Relaxed structures: Mg2TiO4

Biaxial strain was applied to Mg2TiO4 in the (010) plane. Positive strain is tensile. The atoms and the rest of the lattice relaxed, so that the only stress is the imposed one.

Mg2TiO4 (Imma), -0.8% biaxial strain in the (010) plane, relaxed in HSE06 (VASP):
{"group": "Imma", "cell": {"a": 5.825, "b": 12.1, "c": 8.381}, "sites": [["Mg", "4b", 0, 0, 0.5], ["Mg", "4e", 0, 0.25, 0.5164], ["Mg", "8g", 0.25, 0.1325, 0.25], ["O", "4e", 0, 0.25, 0.2752], ["O", "4e", 0, 0.25, 0.7625], ["O", "8h", 0, 0.0055, 0.251], ["O", "16j", 0.246, 0.1223, 0.5029], ["Ti", "8h", 0, 0.1164, 0.8753]]}

Mg2TiO4 (Imma), -0.8% biaxial strain in the (010) plane, relaxed in PBEsol (VASP):
{"group": "Imma", "cell": {"a": 5.828, "b": 12.118, "c": 8.384}, "sites": [["Mg", "4a", 0, 0, 0], ["Mg", "4e", 0, 0.25, 0.9833], ["Mg", "8g", 0.25, 0.1326, 0.25], ["O", "4e", 0, 0.25, 0.2251], ["O", "4e", 0, 0.25, 0.7383], ["O", "8h", 0, 0.0061, 0.2486], ["O", "16j", 0.2454, 0.1224, 0.9975], ["Ti", "8h", 0, 0.1164, 0.6252]]}

Mg2TiO4 (Imma), -0.8% biaxial strain in the (010) plane, relaxed in r2SCAN (VASP):
{"group": "Imma", "cell": {"a": 5.826, "b": 12.108, "c": 8.372}, "sites": [["Mg", "4b", 0, 0, 0.5], ["Mg", "4e", 0, 0.25, 0.5157], ["Mg", "8g", 0.25, 0.1327, 0.25], ["O", "4e", 0, 0.25, 0.2743], ["O", "4e", 0, 0.25, 0.7607], ["O", "8h", 0, 0.0066, 0.2517], ["O", "16j", 0.2446, 0.1225, 0.5023], ["Ti", "8h", 0, 0.1163, 0.8749]]}

Mg2TiO4 (Imma), -1.6% biaxial strain in the (010) plane, relaxed in HSE06 (VASP):
{"group": "Imma", "cell": {"a": 5.778, "b": 12.166, "c": 8.313}, "sites": [["Mg", "4a", 0, 0, 0], ["Mg", "4e", 0, 0.25, 0.9838], ["Mg", "8g", 0.25, 0.1328, 0.25], ["O", "4e", 0, 0.25, 0.226], ["O", "4e", 0, 0.25, 0.7378], ["O", "8h", 0, 0.006, 0.2494], ["O", "16j", 0.245, 0.1224, 0.9969], ["Ti", "8h", 0, 0.1165, 0.6259]]}

Mg2TiO4 (Imma), -1.6% biaxial strain in the (010) plane, relaxed in PBEsol (VASP):
{"group": "Imma", "cell": {"a": 5.781, "b": 12.189, "c": 8.316}, "sites": [["Mg", "4b", 0, 0, 0.5], ["Mg", "4e", 0, 0.25, 0.5165], ["Mg", "8g", 0.25, 0.1329, 0.25], ["O", "4e", 0, 0.25, 0.2738], ["O", "4e", 0, 0.25, 0.7615], ["O", "8h", 0, 0.0067, 0.2509], ["O", "16j", 0.2443, 0.1225, 0.5028], ["Ti", "8h", 0, 0.1164, 0.8734]]}

Mg2TiO4 (Imma), -1.6% biaxial strain in the (010) plane, relaxed in r2SCAN (VASP):
{"group": "Imma", "cell": {"a": 5.779, "b": 12.176, "c": 8.304}, "sites": [["Mg", "4a", 0, 0, 0], ["Mg", "4e", 0, 0.25, 0.9845], ["Mg", "8g", 0.25, 0.133, 0.25], ["O", "4e", 0, 0.25, 0.2268], ["O", "4e", 0, 0.25, 0.7395], ["O", "8h", 0, 0.0071, 0.2488], ["O", "16j", 0.2436, 0.1225, 0.9974], ["Ti", "8h", 0, 0.1163, 0.6264]]}

Mg2TiO4 (Imma), -2.4% biaxial strain in the (010) plane, relaxed in HSE06 (VASP):
{"group": "Imma", "cell": {"a": 5.731, "b": 12.237, "c": 8.246}, "sites": [["Mg", "4a", 0, 0, 0], ["Mg", "4e", 0, 0.25, 0.984], ["Mg", "8g", 0.25, 0.1331, 0.25], ["O", "4e", 0, 0.25, 0.2272], ["O", "4e", 0, 0.25, 0.738], ["O", "8h", 0, 0.0065, 0.2499], ["O", "16j", 0.244, 0.1225, 0.9965], ["Ti", "8h", 0, 0.1165, 0.6273]]}

Mg2TiO4 (Imma), -2.4% biaxial strain in the (010) plane, relaxed in PBEsol (VASP):
{"group": "Imma", "cell": {"a": 5.734, "b": 12.265, "c": 8.249}, "sites": [["Mg", "4a", 0, 0, 0], ["Mg", "4e", 0, 0.25, 0.9837], ["Mg", "8g", 0.25, 0.1332, 0.25], ["O", "4e", 0, 0.25, 0.2274], ["O", "4e", 0, 0.25, 0.7386], ["O", "8h", 0, 0.0073, 0.2497], ["O", "16j", 0.2433, 0.1226, 0.9967], ["Ti", "8h", 0, 0.1164, 0.6281]]}

Mg2TiO4 (Imma), -2.4% biaxial strain in the (010) plane, relaxed in r2SCAN (VASP):
{"group": "Imma", "cell": {"a": 5.732, "b": 12.249, "c": 8.237}, "sites": [["Mg", "4a", 0, 0, 0], ["Mg", "4e", 0, 0.25, 0.9846], ["Mg", "8g", 0.25, 0.1333, 0.25], ["O", "4e", 0, 0.25, 0.228], ["O", "4e", 0, 0.25, 0.7396], ["O", "8h", 0, 0.0078, 0.2493], ["O", "16j", 0.2425, 0.1226, 0.997], ["Ti", "8h", 0, 0.1163, 0.6279]]}

Mg2TiO4 (Imma), -2.4% biaxial strain in the (010) plane, other dimensions held, relaxed in HSE06 (VASP):
{"group": "Imma", "cell": {"a": 5.731, "b": 12.038, "c": 8.246}, "sites": [["Mg", "4a", 0, 0, 0], ["Mg", "4e", 0, 0.25, 0.9849], ["Mg", "8g", 0.25, 0.1328, 0.25], ["O", "4e", 0, 0.25, 0.2279], ["O", "4e", 0, 0.25, 0.7397], ["O", "8h", 0, 0.0066, 0.2489], ["O", "16j", 0.2443, 0.1226, 0.9974], ["Ti", "8h", 0, 0.1165, 0.6261]]}

Mg2TiO4 (Imma), -2.4% biaxial strain in the (010) plane, other dimensions held, relaxed in PBEsol (VASP):
{"group": "Imma", "cell": {"a": 5.734, "b": 12.051, "c": 8.249}, "sites": [["Mg", "4a", 0, 0, 0], ["Mg", "4e", 0, 0.25, 0.9846], ["Mg", "8g", 0.25, 0.1328, 0.25], ["O", "4e", 0, 0.25, 0.2281], ["O", "4e", 0, 0.25, 0.7404], ["O", "8h", 0, 0.0073, 0.2485], ["O", "16j", 0.2436, 0.1227, 0.9977], ["Ti", "8h", 0, 0.1164, 0.6267]]}

Mg2TiO4 (Imma), -2.4% biaxial strain in the (010) plane, other dimensions held, relaxed in r2SCAN (VASP):
{"group": "Imma", "cell": {"a": 5.732, "b": 12.043, "c": 8.237}, "sites": [["Mg", "4a", 0, 0, 0], ["Mg", "4e", 0, 0.25, 0.9856], ["Mg", "8g", 0.25, 0.133, 0.25], ["O", "4e", 0, 0.25, 0.2287], ["O", "4e", 0, 0.25, 0.7414], ["O", "8h", 0, 0.0078, 0.2483], ["O", "16j", 0.2428, 0.1228, 0.9979], ["Ti", "8h", 0, 0.1163, 0.6266]]}
